Computed properties of ScInGa3AlN6 (Cm)

ScInGa3AlN6 was derived from In2Ga3AlN6 (Cm; itself made from GaN by substitution) by replacing 50% of the In by Sc in an ordered pattern.

PBEsol: plane-wave DFT (VASP), gave the structure
MACE-MPA-0: machine-learned potential, relaxed for itself
r2SCAN: meta-GGA DFT (VASP), at the PBEsol geometry

Computing times, on virtual CPUs of a shared server
Method | k-points | One run
PBEsol (VASP) | 8×5×8 | 2.7 min on 6 CPUs
r2SCAN (VASP) | 8×5×8 | 8.1 min on 6 CPUs
MACE-MPA-0 | n/a | under 1 s on 1 CPU
One run is the wall time to compute the 12-atom cell from scratch, at fixed geometry with those k-points, plus any analysis of its bands, orbitals and charges, which differs between methods.

The crystal is monoclinic (Cm). Its primitive cell in POSCAR format:
ScInGa3AlN6
1.0
0 -3.2584 0
-5.598 0 -0.0264
2.757 1.6292 -8.0866
N Al Ga Sc In
6 1 3 1 1
Direct
0.4581 0.1243 0.9162
0.7997 0.1424 0.5993
0.1153 0.103 0.2307
0.9554 0.6223 0.9108
0.3029 0.6306 0.6058
0.6144 0.6238 0.2288
0.8385 0.5049 0.677
0.9961 0.9946 0.9923
0.338 0.0085 0.6759
0.4953 0.496 0.9907
0.6677 0.001 0.3354
0.1686 0.4986 0.3372

Sc has 4 N at 2.02 to 2.14 Å; Al has 4 N at 1.89 to 1.95 Å; In has 4 N at 2.10 to 2.18 Å.

At 0 K, MACE-MPA-0 finds no imaginary vibration in a supercell of 24 atoms. Its PBEsol energy of mixing from In2Ga3AlN6 and Sc2Ga3AlN6 in the Cm structure is −8 meV/atom.

Property | Method and value
Band gap (eV) | PBEsol gives 1.67, r2SCAN gives 2.10
Formation energy (eV/atom) | PBEsol gives −0.785, MACE-MPA-0 gives −0.703
Volume per atom (Å³) | PBEsol gives 12.31, MACE-MPA-0 gives 12.66
Bulk modulus (GPa) | MACE-MPA-0 gives 140
Harmonic-mean electron mass (m_e) | PBEsol gives 0.204

In PBEsol the gap is nearly direct; the valence edge is mainly N p.